Mg4HfTiO8 (C2/m)

The starting structure is that of Mg2TiO4 (Imma), with half of the Ti replaced by Hf in one ordered arrangement.

How was it computed?
The geometry is from r2SCAN (our DFT code, 500 eV cutoff) under symmetry constraints. Single-point runs followed with the hybrid HSE06+D3(BJ) (our DFT code). Values from PBEsol (VASP) and the machine-learned potential MACE-MPA-0 follow a separate relaxation.

Computing times, on virtual CPUs of a shared Intel Xeon (Granite Rapids) server
Method | k-points | One run
r2SCAN (our DFT code) | 5×5×5 | 3 min on 1 CPU
r2SCAN (VASP) | 5×5×5 | not given
PBEsol (VASP) | 5×5×5 | not given
r2SCAN+rVV10 (our DFT code) | 5×5×5 | 69 s on 1 CPU
HSE06+D3(BJ) (our DFT code) | 3×3×3 | 72 s on 4 CPUs
MACE-MPA-0 | n/a | under 1 s on 1 CPU
One run is the wall time to compute the 14-atom cell from scratch, at fixed geometry with those k-points, plus any analysis of its bands, orbitals and charges, which differs between methods.

Where are the atoms?
The crystal is monoclinic (C2/m). Its primitive cell in extended XYZ format, in Å:
14
Lattice="1.7313 2.9953 4.9523 1.7313 -2.9953 4.9523 3.5464 0 -4.9847" pbc="T T T"
O 2.67 1.366 3.678
O 2.67 -1.366 3.678
O 5.054 0 3.629
O 3.476 0 6.015
O 3.533 0 -1.095
O 4.339 1.366 1.242
O 1.955 0 1.291
O 4.339 -1.366 1.242
Mg 3.422 0 7.967
Mg 2.639 1.498 -0.016
Mg 2.639 -1.498 -0.016
Mg 3.587 0 -3.047
Ti 3.505 0 2.46
Hf 1.731 0 4.952

Hf has 6 O at 2.04 to 2.09 Å; Ti has 6 O at 1.94 to 2.01 Å.

What is known of its stability?
At 0 K, MACE-MPA-0 finds no imaginary vibration at the zone centre.

What does the calculation predict?
Band gap (eV): r2SCAN gives 3.40, HSE06+D3(BJ) gives 4.67, PBEsol gives 2.98
Formation energy (eV/atom): r2SCAN gives −3.195, PBEsol gives −3.048, MACE-MPA-0 gives −3.092
Volume per atom (Å³): r2SCAN gives 11.21, PBEsol gives 11.16, MACE-MPA-0 gives 11.51
Bulk modulus (GPa): MACE-MPA-0 gives 151

In r2SCAN the gap is nearly direct; the valence edge is mainly O p; the conduction edge is mainly Ti d.